Relaxed structures: SnSe2

One point defect at a time was put into SnSe2: Sn-on-Se antisite; Cu interstitial. The perfect cell has 27 atoms. Its lattice was held, and the atoms relaxed.

A neutral Sn-on-Se antisite in SnSe2 (P-3m1), 27-atom cell, relaxed in r2SCAN+D3(BJ) (VASP):
{"group": "R3m", "cell": {"a": 11.477, "c": 18.663}, "sites": [["Se", "3a", 0, 0, 0.3645], ["Se", "3a", 0, 0, 0.6939], ["Se", "9b", 0.101, 0.5505, 0.8736], ["Se", "9b", 0.1082, 0.5541, 0.1973], ["Se", "9b", 0.1107, 0.2215, 0.862], ["Se", "18c", 0.0013, 0.3313, 0.0284], ["Sn", "3a", 0, 0, 0.9566], ["Sn", "9b", 0.2013, 0.1007, 0.1161], ["Sn", "9b", 0.2198, 0.4395, 0.4415], ["Sn", "9b", 0.2215, 0.4429, 0.1145]]}

A neutral Sn-on-Se antisite in SnSe2 (P-3m1), 27-atom cell, relaxed in PBE+D3(BJ) (GPAW):
{"group": "R3m", "cell": {"a": 11.504, "c": 17.998}, "sites": [["Se", "3a", 0, 0, 0.3571], ["Se", "3a", 0, 0, 0.6853], ["Se", "9b", 0.1022, 0.5511, 0.8795], ["Se", "9b", 0.1073, 0.5537, 0.1999], ["Se", "9b", 0.1094, 0.2187, 0.8663], ["Se", "18c", 0.0084, 0.3415, 0.6893], ["Sn", "3a", 0, 0, 0.9668], ["Sn", "9b", 0.2099, 0.1049, 0.121], ["Sn", "9b", 0.2203, 0.4406, 0.4388], ["Sn", "9b", 0.2219, 0.4438, 0.1127]]}

A neutral Sn-on-Se antisite in SnSe2 (P-3m1), 27-atom cell, relaxed in LDA (CP2K):
{"group": "R3m", "cell": {"a": 11.42, "c": 17.706}, "sites": [["Se", "3a", 0, 0, 0.0274], ["Se", "3a", 0, 0, 0.6892], ["Se", "9b", 0.109, 0.5545, 0.8716], ["Se", "9b", 0.1092, 0.5546, 0.2028], ["Se", "9b", 0.1098, 0.2196, 0.8679], ["Se", "18c", 0.004, 0.335, 0.689], ["Sn", "3a", 0, 0, 0.3132], ["Sn", "9b", 0.2179, 0.1089, 0.4447], ["Sn", "9b", 0.2211, 0.4422, 0.7807], ["Sn", "9b", 0.2222, 0.4444, 0.4444]]}

A neutral Cu interstitial in SnSe2 (P-3m1), 27-atom cell, relaxed in r2SCAN+D3(BJ) (VASP):
{"group": "R-3m", "cell": {"a": 11.477, "c": 18.663}, "sites": [["Cu", "3b", 0, 0, 0.5], ["Se", "18h", 0.1042, 0.5521, 0.9105], ["Se", "18h", 0.1059, 0.2118, 0.5844], ["Se", "18h", 0.1096, 0.5548, 0.5825], ["Sn", "3a", 0, 0, 0], ["Sn", "6c", 0, 0, 0.3195], ["Sn", "18f", 0, 0.3353, 0]]}

A neutral Cu interstitial in SnSe2 (P-3m1), 27-atom cell, relaxed in PBE+D3(BJ) (GPAW):
{"group": "R-3m", "cell": {"a": 11.504, "c": 17.998}, "sites": [["Cu", "3b", 0, 0, 0.5], ["Se", "18h", 0.1002, 0.5501, 0.9042], ["Se", "18h", 0.1051, 0.2103, 0.583], ["Se", "18h", 0.1103, 0.5552, 0.5779], ["Sn", "3a", 0, 0, 0], ["Sn", "6c", 0, 0, 0.314], ["Sn", "18f", 0, 0.3353, 0]]}

A neutral Cu interstitial in SnSe2 (P-3m1), 27-atom cell, relaxed in LDA (CP2K):
{"group": "R-3m", "cell": {"a": 11.42, "c": 17.706}, "sites": [["Cu", "3b", 0, 0, 0.5], ["Se", "18h", 0.0996, 0.5498, 0.9034], ["Se", "18h", 0.1043, 0.2086, 0.5835], ["Se", "18h", 0.1103, 0.5552, 0.5777], ["Sn", "3a", 0, 0, 0], ["Sn", "6c", 0, 0, 0.3125], ["Sn", "18f", 0, 0.3356, 0]]}
